Relaxed structures: Ir3Ge7

A uniaxial stress strained Ir3Ge7 along [001]. Positive strain is tensile. The atoms and the rest of the lattice relaxed, so that the only stress is the imposed one.

Ir3Ge7 (Im-3m), relaxed in r2SCAN (VASP):
{"group": "Im-3m", "cell": {"a": 8.708}, "sites": [["Ge", "12d", 0, 0.25, 0.5], ["Ge", "16f", 0.1673, 0.1673, 0.1673], ["Ir", "12e", 0, 0, 0.3396]]}

Ir3Ge7 (Im-3m), relaxed in PBEsol (VASP):
{"group": "Im-3m", "cell": {"a": 8.679}, "sites": [["Ge", "12d", 0, 0.25, 0.5], ["Ge", "16f", 0.1675, 0.1675, 0.1675], ["Ir", "12e", 0, 0, 0.3401]]}

Ir3Ge7 (Im-3m), -1% uniaxial strain along [001], relaxed in r2SCAN (VASP):
{"group": "I4/mmm", "cell": {"a": 8.731, "c": 8.622}, "sites": [["Ge", "4d", 0, 0.5, 0.25], ["Ge", "8j", 0, 0.2503, 0.5], ["Ge", "16m", 0.1674, 0.1674, 0.1673], ["Ir", "4e", 0, 0, 0.3389], ["Ir", "8i", 0, 0.3399, 0]]}

Ir3Ge7 (Im-3m), -1% uniaxial strain along [001], relaxed in PBEsol (VASP):
{"group": "I4/mmm", "cell": {"a": 8.703, "c": 8.592}, "sites": [["Ge", "4d", 0, 0.5, 0.25], ["Ge", "8j", 0, 0.2503, 0.5], ["Ge", "16m", 0.1675, 0.1675, 0.1675], ["Ir", "4e", 0, 0, 0.3394], ["Ir", "8i", 0, 0.3404, 0]]}

Ir3Ge7 (Im-3m), -0.5% uniaxial strain along [001], relaxed in r2SCAN (VASP):
{"group": "I4/mmm", "cell": {"a": 8.719, "c": 8.665}, "sites": [["Ge", "4d", 0, 0.5, 0.25], ["Ge", "8j", 0, 0.2501, 0.5], ["Ge", "16m", 0.1674, 0.1674, 0.1673], ["Ir", "4e", 0, 0, 0.3392], ["Ir", "8i", 0, 0.3398, 0]]}

Ir3Ge7 (Im-3m), -0.5% uniaxial strain along [001], relaxed in PBEsol (VASP):
{"group": "I4/mmm", "cell": {"a": 8.691, "c": 8.636}, "sites": [["Ge", "4d", 0, 0.5, 0.25], ["Ge", "8j", 0, 0.2501, 0.5], ["Ge", "16m", 0.1675, 0.1675, 0.1675], ["Ir", "4e", 0, 0, 0.3397], ["Ir", "8i", 0, 0.3403, 0]]}

Ir3Ge7 (Im-3m), +0.5% uniaxial strain along [001], relaxed in r2SCAN (VASP):
{"group": "I4/mmm", "cell": {"a": 8.697, "c": 8.752}, "sites": [["Ge", "4d", 0, 0.5, 0.25], ["Ge", "8j", 0, 0.2499, 0.5], ["Ge", "16m", 0.1673, 0.1673, 0.1673], ["Ir", "4e", 0, 0, 0.34], ["Ir", "8i", 0, 0.3394, 0]]}

Ir3Ge7 (Im-3m), +0.5% uniaxial strain along [001], relaxed in PBEsol (VASP):
{"group": "I4/mmm", "cell": {"a": 8.669, "c": 8.722}, "sites": [["Ge", "4d", 0, 0.5, 0.25], ["Ge", "8j", 0, 0.2499, 0.5], ["Ge", "16m", 0.1674, 0.1674, 0.1675], ["Ir", "4e", 0, 0, 0.3404], ["Ir", "8i", 0, 0.3399, 0]]}

Ir3Ge7 (Im-3m), +1% uniaxial strain along [001], relaxed in r2SCAN (VASP):
{"group": "I4/mmm", "cell": {"a": 8.687, "c": 8.796}, "sites": [["Ge", "4d", 0, 0.5, 0.25], ["Ge", "8j", 0, 0.2497, 0.5], ["Ge", "16m", 0.1672, 0.1672, 0.1674], ["Ir", "4e", 0, 0, 0.3403], ["Ir", "8i", 0, 0.3392, 0]]}

Ir3Ge7 (Im-3m), +1% uniaxial strain along [001], relaxed in PBEsol (VASP):
{"group": "I4/mmm", "cell": {"a": 8.657, "c": 8.766}, "sites": [["Ge", "4d", 0, 0.5, 0.25], ["Ge", "8j", 0, 0.2498, 0.5], ["Ge", "16m", 0.1674, 0.1674, 0.1675], ["Ir", "4e", 0, 0, 0.3408], ["Ir", "8i", 0, 0.3397, 0]]}

Ir3Ge7 (Im-3m), +1% uniaxial strain along [001], other dimensions held, relaxed in r2SCAN (VASP):
{"group": "I4/mmm", "cell": {"a": 8.709, "c": 8.796}, "sites": [["Ge", "4d", 0, 0.5, 0.25], ["Ge", "8j", 0, 0.2498, 0.5], ["Ge", "16m", 0.1672, 0.1672, 0.1673], ["Ir", "4e", 0, 0, 0.3402], ["Ir", "8i", 0, 0.3393, 0]]}

Ir3Ge7 (Im-3m), +1% uniaxial strain along [001], other dimensions held, relaxed in PBEsol (VASP):
{"group": "I4/mmm", "cell": {"a": 8.679, "c": 8.766}, "sites": [["Ge", "4d", 0, 0.5, 0.25], ["Ge", "8j", 0, 0.2498, 0.5], ["Ge", "16m", 0.1673, 0.1673, 0.1674], ["Ir", "4e", 0, 0, 0.3407], ["Ir", "8i", 0, 0.3398, 0]]}
